Relaxed structures: Li3V3NbO8

Biaxial strain was applied to Li3V3NbO8 in the (001) plane. Positive strain is tensile. Indices refer to the conventional cell of the ordered crystal (C2/m). On the hexagonal axes of the simpler crystal in which Li and V aren't told apart, (001) is of the type {0001}. The atoms and the rest of the lattice relaxed, so that the only stress is the imposed one.

Li3V3NbO8 (C2/m), spin-polarized, relaxed in PBEsol (VASP):
{"group": "C2/m", "cell": {"a": 9.928, "b": 5.739, "c": 5.985, "beta": 123.41}, "sites": [["Li", "2c", 0, 0, 0.5], ["Li", "4f", 0.25, 0.25, 0.5], ["Nb", "2a", 0, 0, 0], ["O", "4i", 0.244, 0, 0.2315], ["O", "4i", 0.2461, 0.5, 0.2332], ["O", "8j", 0.0042, 0.2489, 0.7672], ["V", "2b", 0, 0.5, 0], ["V", "4e", 0.25, 0.25, 0]]}

Li3V3NbO8 (C2/m), -1.5% biaxial strain in the (001) plane, spin-polarized, relaxed in PBEsol (VASP):
{"group": "C2/m", "cell": {"a": 9.779, "b": 5.654, "c": 5.989, "beta": 122.8}, "sites": [["Li", "2c", 0, 0, 0.5], ["Li", "4f", 0.25, 0.25, 0.5], ["Nb", "2a", 0, 0, 0], ["O", "4i", 0.2461, 0, 0.2337], ["O", "4i", 0.2465, 0.5, 0.2347], ["O", "8j", 0.004, 0.2505, 0.7647], ["V", "2b", 0, 0.5, 0], ["V", "4e", 0.25, 0.25, 0]]}

Li3V3NbO8 (C2/m), -3% biaxial strain in the (001) plane, spin-polarized, relaxed in PBEsol (VASP):
{"group": "C2/m", "cell": {"a": 9.63, "b": 5.568, "c": 5.993, "beta": 122.2}, "sites": [["Li", "2c", 0, 0, 0.5], ["Li", "4f", 0.25, 0.25, 0.5], ["Nb", "2a", 0, 0, 0], ["O", "4i", 0.2465, 0.5, 0.2356], ["O", "4i", 0.2482, 0, 0.2363], ["O", "8j", 0.004, 0.2526, 0.7621], ["V", "2b", 0, 0.5, 0], ["V", "4e", 0.25, 0.25, 0]]}
